Relaxed structures: PdCoO2

The amount of N in PdCoO2 was varied, by putting it in place of one O atom in cells of 28, 16 and 8 atoms. In each cell the atoms and the lattice relaxed.

N substituting for O in PdCoO2 (R-3m), 7.14% N, relaxed in PBE (VASP):
{"group": "R3", "cell": {"a": 7.57, "c": 17.822}, "sites": [["Co", "3a", 0, 0, 0.9291], ["Co", "9b", 0.0464, 0.2328, 0.5932], ["Co", "9b", 0.1435, 0.7149, 0.9286], ["N", "3a", 0, 0, 0.5418], ["O", "3a", 0, 0, 0.3162], ["O", "9b", 0.0479, 0.238, 0.2079], ["O", "9b", 0.0505, 0.2379, 0.983], ["O", "9b", 0.1427, 0.7146, 0.3157], ["O", "9b", 0.1431, 0.7146, 0.5412], ["Pd", "3a", 0, 0, 0.4328], ["Pd", "9b", 0.0503, 0.2377, 0.0952], ["Pd", "9b", 0.1434, 0.714, 0.4285]]}

N substituting for O in PdCoO2 (R-3m), 12.5% N, relaxed in PBE (VASP):
{"group": "R3m", "cell": {"a": 5.719, "c": 17.81}, "sites": [["Co", "3a", 0, 0, 0.0004], ["Co", "9b", 0.0046, 0.5023, 0.0015], ["N", "3a", 0, 0, 0.3865], ["O", "3a", 0, 0, 0.6106], ["O", "9b", 0.0005, 0.5003, 0.613], ["O", "9b", 0.1668, 0.3337, 0.721], ["Pd", "3a", 0, 0, 0.4955], ["Pd", "9b", 0.167, 0.334, 0.8335]]}

N substituting for O in PdCoO2 (R-3m), 25% N, spin-polarized, relaxed in PBE (VASP):
8
Lattice="-1.4294 2.4758 0 1.4294 2.4758 0 0 -1.6505 -11.8773" pbc="T T T"
O 0 3.301 -9.872
Co 0 0 -8.907
O 0 1.651 -7.946
Pd 0 1.651 -5.934
O 0 1.651 -3.954
Co 0 3.301 -2.867
N 0 0 -2.013
Pd 0 0 -0.078
